CaRuO4 (I41/a)

The starting structure is a calculated one from the Alexandria database (agm003738470).

How was it computed?
Structure relaxed by r2SCAN in the program VASP. Also run on that structure: the hybrid HSE06 (VASP). Relaxed separately: PBEsol (Quantum ESPRESSO).

Computing times, on virtual CPUs of a shared Intel Xeon server
Method | k-points | One run
r2SCAN (VASP) | 7×7×7 | not given
r2SCAN (GPAW) | 7×7×7 | 15 min on 8 CPUs
PBEsol (Quantum ESPRESSO) | 7×7×7 | not given
LAK (VASP) | 7×7×7 | not given
MS1 (VASP) | 7×7×7 | not given
HSE06 (VASP) | 6×6×6 | not given
PBEsol+DMFT (w2dynamics) | 8×8×8 | not given
One run is the wall time to compute the 12-atom cell from scratch, at fixed geometry with those k-points, plus any analysis of its bands, orbitals and charges, which differs between methods. HSE06 (VASP) takes its exact exchange from every second k-point along each axis. DMFT's k-points and times are for primitive cells, which can have fewer atoms, and one run covers its bands and all the iterations of its loop.

The density of states is a broadened average over interpolated bands, and can be 20% or more from the value at the Fermi level itself. Bulk CaRuO4 was computed with parallel spins. At its relaxed geometry under PBEsol, one antiparallel start ends about 35 meV per magnetic atom lower, so the moment, gap and stability given are not the ground state's. That test may not hold for r2SCAN, which finds much larger moments.

Where are the atoms?
{"space_group": "I41/a (No. 88, origin choice 1)", "abc_angstrom": [5.202, 5.202, 11.481], "angles": [90, 90, 90], "sites": [["O", "16f", 0.2551, 0.1522, 0.1662], ["Ca", "4a", 0, 0, 0], ["Ru", "4b", 0, 0, 0.5]]}

What does the calculation predict?
Property | Method and value
Band gap (eV) | r2SCAN gives 0.44, HSE06 gives 1.73, PBEsol gives 0.00
Formation energy (eV/atom) | r2SCAN gives −1.833, PBEsol gives −1.656
Spin moment per atom (μB) | r2SCAN gives 0.33, HSE06 gives 0.33, PBEsol gives 0.31
Volume per atom (Å³) | r2SCAN gives 12.94, PBEsol gives 12.68
Density of states within 0.4 eV of E_F (states/eV per atom) | PBEsol gives 0.39

In r2SCAN the valence edge is mainly O p and Ru d; the conduction edge is mainly Ru d. Dynamical mean-field theory (PBEsol+DMFT in w2dynamics; U = 4.8 eV and J = 0.62 eV on Ru d; a static U of 8 eV on O p) describes the paramagnet at 600 K. Such results depend on U and J, and a gap is typically 0.6 eV off. The paramagnet is an insulator, whose states are 46% Ru d just below the gap and 58% just above. It has a gap of about 0.3 eV and unscreened d moments of up to 1.3 μB.

What is known of its stability?
At 0 K, the machine-learned potential SevenNet-0 finds no imaginary vibration in a supercell of 48 atoms.